Relaxed structures: PtGeS

Films of PtGeS with (100) faces were cut to different thicknesses. Each has the bulk's composition, and bare surfaces. The in-plane lattice was held at the bulk's, and all atoms relaxed.

PtGeS (Pca21), relaxed in PBEsol (GPAW):
{"group": "Pca2_1", "cell": {"a": 5.86, "b": 5.891, "c": 5.835}, "sites": [["Ge", "4a", 0.1154, 0.1306, 0.3851], ["Pt", "4a", 0.0004, 0.2535, 0.9999], ["S", "4a", 0.1143, 0.636, 0.1127]]}

The (100) surface of PtGeS (Pca21), 5.9 Å film, relaxed in PBEsol (GPAW):
12
Lattice="5.8915 0 0 0 5.8354 0 0 0 17.2796" pbc="T T F"
S 2.231 2.17 6.55
S 3.661 5.087 6.55
Pt 1.525 0.058 7.314
Pt 4.367 2.975 7.314
Ge 5.058 0.704 7.586
Ge 0.833 3.622 7.586
Ge 0.833 0.704 9.694
Ge 5.058 3.622 9.694
Pt 4.367 0.058 9.966
Pt 1.525 2.975 9.966
S 3.661 2.17 10.73
S 2.231 5.087 10.73

The (100) surface of PtGeS (Pca21), 5.9 Å film, relaxed in r2SCAN (VASP):
12
Lattice="5.9361 0 0 0 5.8672 0 0 0 17.2796" pbc="T T F"
S 2.235 2.193 6.554
S 3.701 5.127 6.554
Pt 1.517 0.052 7.309
Pt 4.42 2.986 7.309
Ge 5.095 0.701 7.584
Ge 0.842 3.635 7.584
Ge 0.842 0.701 9.695
Ge 5.095 3.635 9.695
Pt 4.42 0.052 9.971
Pt 1.517 2.986 9.971
S 3.701 2.193 10.725
S 2.235 5.127 10.725

The (100) surface of PtGeS (Pca21), 8.8 Å film, relaxed in PBEsol (GPAW):
18
Lattice="5.8915 0 0 0 5.8354 0 0 0 20.2079" pbc="T T F"
S 2.257 2.213 6.483
Ge 5.324 0.817 6.829
Pt 1.611 0.031 7.275
Pt 4.401 2.887 7.291
S 3.779 5.123 7.536
Ge 0.827 3.566 7.741
Ge 0.758 0.685 9.527
S 3.702 2.227 9.498
Pt 1.501 2.916 10.118
Pt 4.39 5.834 10.09
Ge 5.134 3.603 10.681
S 2.19 5.145 10.71
Ge 5.064 0.648 12.467
S 2.113 2.205 12.672
Pt 4.28 2.948 12.933
Pt 1.49 5.804 12.917
Ge 0.567 3.735 13.379
S 3.635 5.13 13.725

The (100) surface of PtGeS (Pca21), 11.7 Å film, relaxed in PBEsol (GPAW):
24
Lattice="5.8915 0 0 0 5.8354 0 0 0 23.1362" pbc="T T F"
S 2.202 2.249 6.453
Ge 5.278 0.845 6.804
Pt 1.563 0.051 7.274
Pt 4.354 2.917 7.256
S 3.742 5.155 7.612
Ge 0.782 3.572 7.768
Ge 0.72 0.669 9.506
S 3.685 2.231 9.465
Pt 1.463 2.895 10.11
Pt 4.353 5.805 10.09
S 2.13 5.129 10.737
Ge 5.08 3.548 10.758
Ge 5.08 0.63 12.379
S 2.13 2.211 12.399
Pt 4.353 2.887 13.046
Pt 1.463 5.812 13.026
Ge 0.72 3.586 13.63
S 3.685 5.149 13.671
Ge 0.782 0.655 15.368
S 3.742 2.237 15.525
Pt 4.354 0 15.88
Pt 1.563 2.968 15.862
Ge 5.278 3.763 16.332
S 2.202 5.167 16.684
